Relaxed structures: PtSiSb

One point defect at a time was put into PtSiSb: Pt-on-Sb antisite; Sb interstitial. The perfect cell has 24 atoms. Its lattice was held, and the atoms relaxed.

A neutral Pt-on-Sb antisite in PtSiSb (Pbca), 24-atom cell, relaxed in r2SCAN:
24
Lattice="6.3567 0 0 0 6.3752 0 0 0 11.5549" pbc="T T T"
Si 2.252 1.726 0.868
Si 0.904 4.952 0.896
Pt 0.059 0.833 1.24
Pt 3.086 3.978 1.228
Sb 3.901 0.064 2.028
Sb 5.596 3.287 1.98
Sb 2.389 3.158 3.761
Pt 0.663 0.013 3.933
Pt 6.195 3.816 4.533
Pt 3.315 0.732 4.574
Si 5.59 1.519 4.882
Si 4.063 4.824 4.92
Si 0.907 4.764 6.483
Si 2.284 1.501 6.622
Pt 0.112 2.435 7.014
Pt 3.111 5.623 7
Sb 3.946 3.157 7.768
Sb 5.631 6.348 7.765
Sb 0.751 3.158 9.544
Sb 2.445 6.341 9.551
Pt 3.259 2.442 10.321
Pt 6.282 5.631 10.325
Si 5.443 1.506 10.709
Si 4.099 4.695 10.713

A neutral Pt-on-Sb antisite in PtSiSb (Pbca), 24-atom cell, relaxed in PBEsol:
24
Lattice="6.3332 0 0 0 6.3496 0 0 0 11.4499" pbc="T T T"
Si 2.248 1.707 0.863
Si 0.92 4.939 0.926
Pt 0.073 0.814 1.244
Pt 3.083 3.951 1.224
Sb 5.57 3.249 1.941
Sb 3.915 0.046 2.017
Sb 2.357 3.092 3.726
Pt 0.673 6.24 3.946
Pt 3.292 0.687 4.532
Pt 6.132 3.71 4.473
Si 5.574 1.428 4.849
Si 4.036 4.769 4.884
Si 0.895 4.864 6.297
Si 2.254 1.524 6.556
Pt 0.103 2.469 6.946
Pt 3.104 5.637 6.945
Sb 5.613 0.014 7.708
Sb 3.931 3.183 7.696
Sb 0.752 3.189 9.45
Sb 2.432 6.347 9.468
Pt 3.246 2.463 10.227
Pt 6.269 5.641 10.241
Si 5.422 1.533 10.619
Si 4.103 4.7 10.621
